Relaxed structures: Sc4FeAl3

Biaxial strain was applied to Sc4FeAl3 in the (001) plane. Positive strain is tensile. Indices refer to the conventional cell of the ordered crystal (P4/mmm). The atoms and the rest of the lattice relaxed, so that the only stress is the imposed one.

Sc4FeAl3 (P4/mmm), relaxed in r2SCAN (VASP):
{"group": "P4/mmm", "cell": {"a": 3.238, "c": 13.878}, "sites": [["Al", "1d", 0.5, 0.5, 0.5], ["Al", "2h", 0.5, 0.5, 0.2356], ["Fe", "1c", 0.5, 0.5, 0], ["Sc", "2g", 0, 0, 0.1048], ["Sc", "2g", 0, 0, 0.3671]]}

Sc4FeAl3 (P4/mmm), relaxed in OFR2 (VASP):
{"group": "P4/mmm", "cell": {"a": 3.217, "c": 13.82}, "sites": [["Al", "1d", 0.5, 0.5, 0.5], ["Al", "2h", 0.5, 0.5, 0.235], ["Fe", "1c", 0.5, 0.5, 0], ["Sc", "2g", 0, 0, 0.1045], ["Sc", "2g", 0, 0, 0.3668]]}

Sc4FeAl3 (P4/mmm), +0.8% biaxial strain in the (001) plane, relaxed in r2SCAN (VASP):
{"group": "P4/mmm", "cell": {"a": 3.264, "c": 13.73}, "sites": [["Al", "1d", 0.5, 0.5, 0.5], ["Al", "2h", 0.5, 0.5, 0.2356], ["Fe", "1c", 0.5, 0.5, 0], ["Sc", "2g", 0, 0, 0.1056], ["Sc", "2g", 0, 0, 0.3673]]}

Sc4FeAl3 (P4/mmm), +0.8% biaxial strain in the (001) plane, relaxed in PBEsol (GPAW):
{"group": "P4/mmm", "cell": {"a": 3.232, "c": 13.642}, "sites": [["Al", "1d", 0.5, 0.5, 0.5], ["Al", "2h", 0.5, 0.5, 0.2358], ["Fe", "1c", 0.5, 0.5, 0], ["Sc", "2g", 0, 0, 0.1053], ["Sc", "2g", 0, 0, 0.3674]]}

Sc4FeAl3 (P4/mmm), +0.8% biaxial strain in the (001) plane, relaxed in OFR2 (VASP):
{"group": "P4/mmm", "cell": {"a": 3.242, "c": 13.665}, "sites": [["Al", "1d", 0.5, 0.5, 0.5], ["Al", "2h", 0.5, 0.5, 0.2353], ["Fe", "1c", 0.5, 0.5, 0], ["Sc", "2g", 0, 0, 0.1054], ["Sc", "2g", 0, 0, 0.3671]]}

Sc4FeAl3 (P4/mmm), +1.6% biaxial strain in the (001) plane, relaxed in r2SCAN (VASP):
{"group": "P4/mmm", "cell": {"a": 3.29, "c": 13.585}, "sites": [["Al", "1d", 0.5, 0.5, 0.5], ["Al", "2h", 0.5, 0.5, 0.2358], ["Fe", "1c", 0.5, 0.5, 0], ["Sc", "2g", 0, 0, 0.1064], ["Sc", "2g", 0, 0, 0.3677]]}

Sc4FeAl3 (P4/mmm), +1.6% biaxial strain in the (001) plane, relaxed in PBEsol (GPAW):
{"group": "P4/mmm", "cell": {"a": 3.258, "c": 13.492}, "sites": [["Al", "1d", 0.5, 0.5, 0.5], ["Al", "2h", 0.5, 0.5, 0.2359], ["Fe", "1c", 0.5, 0.5, 0], ["Sc", "2g", 0, 0, 0.1061], ["Sc", "2g", 0, 0, 0.3677]]}

Sc4FeAl3 (P4/mmm), +1.6% biaxial strain in the (001) plane, relaxed in OFR2 (VASP):
{"group": "P4/mmm", "cell": {"a": 3.268, "c": 13.517}, "sites": [["Al", "1d", 0.5, 0.5, 0.5], ["Al", "2h", 0.5, 0.5, 0.2366], ["Fe", "1c", 0.5, 0.5, 0], ["Sc", "2g", 0, 0, 0.1065], ["Sc", "2g", 0, 0, 0.368]]}

Sc4FeAl3 (P4/mmm), +2.4% biaxial strain in the (001) plane, relaxed in r2SCAN (VASP):
{"group": "P4/mmm", "cell": {"a": 3.316, "c": 13.43}, "sites": [["Al", "1d", 0.5, 0.5, 0.5], ["Al", "2h", 0.5, 0.5, 0.2361], ["Fe", "1c", 0.5, 0.5, 0], ["Sc", "2g", 0, 0, 0.1074], ["Sc", "2g", 0, 0, 0.3682]]}

Sc4FeAl3 (P4/mmm), +2.4% biaxial strain in the (001) plane, relaxed in PBEsol (GPAW):
{"group": "P4/mmm", "cell": {"a": 3.283, "c": 13.316}, "sites": [["Al", "1d", 0.5, 0.5, 0.5], ["Al", "2h", 0.5, 0.5, 0.2365], ["Fe", "1c", 0.5, 0.5, 0], ["Sc", "2g", 0, 0, 0.1072], ["Sc", "2g", 0, 0, 0.3683]]}

Sc4FeAl3 (P4/mmm), +2.4% biaxial strain in the (001) plane, relaxed in OFR2 (VASP):
{"group": "P4/mmm", "cell": {"a": 3.294, "c": 13.35}, "sites": [["Al", "1d", 0.5, 0.5, 0.5], ["Al", "2h", 0.5, 0.5, 0.2372], ["Fe", "1c", 0.5, 0.5, 0], ["Sc", "2g", 0, 0, 0.1076], ["Sc", "2g", 0, 0, 0.3687]]}

Sc4FeAl3 (P4/mmm), +2.4% biaxial strain in the (001) plane, other dimensions held, relaxed in r2SCAN (VASP):
{"group": "P4/mmm", "cell": {"a": 3.316, "c": 13.878}, "sites": [["Al", "1d", 0.5, 0.5, 0.5], ["Al", "2h", 0.5, 0.5, 0.2351], ["Fe", "1c", 0.5, 0.5, 0], ["Sc", "2g", 0, 0, 0.1053], ["Sc", "2g", 0, 0, 0.3671]]}

Sc4FeAl3 (P4/mmm), +2.4% biaxial strain in the (001) plane, other dimensions held, relaxed in PBEsol (GPAW):
{"group": "P4/mmm", "cell": {"a": 3.283, "c": 13.79}, "sites": [["Al", "1d", 0.5, 0.5, 0.5], ["Al", "2h", 0.5, 0.5, 0.2352], ["Fe", "1c", 0.5, 0.5, 0], ["Sc", "2g", 0, 0, 0.105], ["Sc", "2g", 0, 0, 0.3671]]}

Sc4FeAl3 (P4/mmm), +2.4% biaxial strain in the (001) plane, other dimensions held, relaxed in OFR2 (VASP):
{"group": "P4/mmm", "cell": {"a": 3.294, "c": 13.818}, "sites": [["Al", "1d", 0.5, 0.5, 0.5], ["Al", "2h", 0.5, 0.5, 0.2343], ["Fe", "1c", 0.5, 0.5, 0], ["Sc", "2g", 0, 0, 0.1051], ["Sc", "2g", 0, 0, 0.3667]]}
